Ba3SrSi4N8 (Cm)

Ba3SrSi4N8 was built from BaSiN2 (Cmce) by replacing 25% of the Ba by Sr in an ordered pattern.

How was it computed?
VASP relaxed the cell in PBEsol, with PBE PAW potentials (N, Si, Sr_sv, Ba_sv), a 520 eV cutoff, Gaussian smearing of 0.02 eV. That geometry also served for the hybrid HSE06@PBE (GPAW).

Computing times, on virtual CPUs of a shared server
Method | k-points | One run
PBEsol (VASP) | 5×5×3 | not given
HSE06@PBE (GPAW) | 3×3×2 | 4.2 min on 4 CPUs
One run is the wall time to compute the 16-atom cell from scratch, at fixed geometry with those k-points, plus any analysis of its bands, orbitals and charges, which differs between methods.

The HSE06@PBE k-mesh misses a band edge, which was reached by a step of 0.18 eV along the PBEsol bands.

Where are the atoms?
The crystal is monoclinic (Cm). Its primitive cell in POSCAR format:
Ba3SrSi4N8
1.0
2.7943 -5.6481 0.0415
2.7943 5.6481 -0.0415
0 -0.0549 7.5062
N Si Sr Ba
8 4 1 3
Direct
0.6478 0.85 0.2518
0.8489 0.6447 0.7532
0.3553 0.1511 0.7532
0.15 0.3522 0.2518
0.6038 0.3962 0.4115
0.1017 0.8983 0.0825
0.8963 0.1037 0.9199
0.3999 0.6001 0.5844
0.4511 0.5489 0.3594
0.0503 0.9497 0.8598
0.5516 0.4484 0.6395
0.9479 0.0521 0.1421
0.6606 0.3394 0.0574
0.3335 0.6665 0.9368
0.8337 0.1663 0.5669
0.1676 0.8324 0.4298

What is known of its stability?
At 0 K, the machine-learned potential PET-MAD-S 1.6 finds no imaginary vibration in a supercell of 64 atoms. Its PBEsol energy of mixing from BaSiN2 and SrSiN2 in the Cmce structure is +9 meV/atom.

What does the calculation predict?
Method | Band gap (eV) | Formation energy (eV/atom) | Volume per atom (Å³)
PBEsol | 2.85 | −1.290 | 14.81
HSE06@PBE | 4.19 | n/a | n/a

In PBEsol the gap is indirect; the valence edge is mainly N p.